Relaxed structures: NbWSe2Te2

Biaxial strain was applied to NbWSe2Te2 in the (0001) plane. Positive strain is tensile. The atoms and the rest of the lattice relaxed, so that the only stress is the imposed one.

NbWSe2Te2 (P3m1), -3% biaxial strain in the (0001) plane, relaxed in rev-vdW-DF2 (VASP):
{"group": "P3m1", "cell": {"a": 3.379, "c": 13.707}, "sites": [["Nb", "1a", 0, 0, 0.7319], ["Se", "1a", 0, 0, 0.3867], ["Se", "1b", "1/3", "2/3", 0.6093], ["Te", "1a", 0, 0, 0.1281], ["Te", "1b", "1/3", "2/3", 0.877], ["W", "1b", "1/3", "2/3", 0.2669]]}

NbWSe2Te2 (P3m1), -3% biaxial strain in the (0001) plane, relaxed in optB88-vdW (CP2K):
{"group": "P3m1", "cell": {"a": 3.441, "c": 14.002}, "sites": [["Nb", "1a", 0, 0, 0.7302], ["Se", "1a", 0, 0, 0.3851], ["Se", "1b", "1/3", "2/3", 0.6113], ["Te", "1a", 0, 0, 0.1326], ["Te", "1b", "1/3", "2/3", 0.8722], ["W", "1b", "1/3", "2/3", 0.2686]]}

NbWSe2Te2 (P3m1), -1.5% biaxial strain in the (0001) plane, relaxed in rev-vdW-DF2 (VASP):
{"group": "P3m1", "cell": {"a": 3.431, "c": 13.614}, "sites": [["Nb", "1a", 0, 0, 0.7322], ["Se", "1a", 0, 0, 0.3857], ["Se", "1b", "1/3", "2/3", 0.6106], ["Te", "1a", 0, 0, 0.1284], ["Te", "1b", "1/3", "2/3", 0.8765], ["W", "1b", "1/3", "2/3", 0.2666]]}

NbWSe2Te2 (P3m1), -1.5% biaxial strain in the (0001) plane, relaxed in optB88-vdW (CP2K):
{"group": "P3m1", "cell": {"a": 3.494, "c": 13.908}, "sites": [["Nb", "1a", 0, 0, 0.7304], ["Se", "1a", 0, 0, 0.3843], ["Se", "1b", "1/3", "2/3", 0.6123], ["Te", "1a", 0, 0, 0.133], ["Te", "1b", "1/3", "2/3", 0.8719], ["W", "1b", "1/3", "2/3", 0.2683]]}

NbWSe2Te2 (P3m1), +1.5% biaxial strain in the (0001) plane, relaxed in rev-vdW-DF2 (VASP):
{"group": "P3m1", "cell": {"a": 3.536, "c": 13.422}, "sites": [["Nb", "1a", 0, 0, 0.7331], ["Se", "1a", 0, 0, 0.3834], ["Se", "1b", "1/3", "2/3", 0.6133], ["Te", "1a", 0, 0, 0.1283], ["Te", "1b", "1/3", "2/3", 0.8766], ["W", "1b", "1/3", "2/3", 0.2653]]}

NbWSe2Te2 (P3m1), +1.5% biaxial strain in the (0001) plane, relaxed in optB88-vdW (CP2K):
{"group": "P3m1", "cell": {"a": 3.601, "c": 13.705}, "sites": [["Nb", "1a", 0, 0, 0.7308], ["Se", "1a", 0, 0, 0.3826], ["Se", "1b", "1/3", "2/3", 0.6143], ["Te", "1a", 0, 0, 0.1331], ["Te", "1b", "1/3", "2/3", 0.8717], ["W", "1b", "1/3", "2/3", 0.2675]]}

NbWSe2Te2 (P3m1), +3% biaxial strain in the (0001) plane, relaxed in rev-vdW-DF2 (VASP):
{"group": "P3m1", "cell": {"a": 3.588, "c": 13.335}, "sites": [["Nb", "1a", 0, 0, 0.733], ["Se", "1a", 0, 0, 0.3828], ["Se", "1b", "1/3", "2/3", 0.614], ["Te", "1a", 0, 0, 0.1288], ["Te", "1b", "1/3", "2/3", 0.876], ["W", "1b", "1/3", "2/3", 0.2653]]}

NbWSe2Te2 (P3m1), +3% biaxial strain in the (0001) plane, relaxed in optB88-vdW (CP2K):
{"group": "P3m1", "cell": {"a": 3.654, "c": 13.603}, "sites": [["Nb", "1a", 0, 0, 0.7308], ["Se", "1a", 0, 0, 0.3821], ["Se", "1b", "1/3", "2/3", 0.615], ["Te", "1a", 0, 0, 0.1332], ["Te", "1b", "1/3", "2/3", 0.8715], ["W", "1b", "1/3", "2/3", 0.2674]]}

NbWSe2Te2 (P3m1), +3% biaxial strain in the (0001) plane, other dimensions held, relaxed in rev-vdW-DF2 (VASP):
{"group": "P3m1", "cell": {"a": 3.588, "c": 13.527}, "sites": [["Nb", "1a", 0, 0, 0.7327], ["Se", "1a", 0, 0, 0.3816], ["Se", "1b", "1/3", "2/3", 0.6153], ["Te", "1a", 0, 0, 0.1309], ["Te", "1b", "1/3", "2/3", 0.874], ["W", "1b", "1/3", "2/3", 0.2656]]}

NbWSe2Te2 (P3m1), +3% biaxial strain in the (0001) plane, other dimensions held, relaxed in optB88-vdW (CP2K):
{"group": "P3m1", "cell": {"a": 3.654, "c": 13.806}, "sites": [["Nb", "1a", 0, 0, 0.7305], ["Se", "1a", 0, 0, 0.3809], ["Se", "1b", "1/3", "2/3", 0.6162], ["Te", "1a", 0, 0, 0.1354], ["Te", "1b", "1/3", "2/3", 0.8694], ["W", "1b", "1/3", "2/3", 0.2677]]}
